Relaxed structures: LaScHf2O7

The Sc and La atoms of LaScHf2O7 were arranged in different patterns on the sites that they share. All patterns used one cell of 22 atoms with 4 of these sites, and the atoms and the lattice relaxed.

LaScHf2O7 (C2), C2 order with 100% unlike pairs, relaxed in PBEsol (VASP):
{"group": "C2", "cell": {"a": 6.901, "b": 9.141, "c": 5.449, "beta": 97.42}, "sites": [["Hf", "4c", 0.2411, 0.5008, 0.5891], ["La", "2a", 0, 0.7123, 0], ["O", "2b", 0, 0.9508, 0.5], ["O", "4c", 0.0581, 0.507, 0.2697], ["O", "4c", 0.199, 0.1778, 0.2114], ["O", "4c", 0.2335, 0.3281, 0.7982], ["Sc", "2a", 0, 0.3097, 0]]}
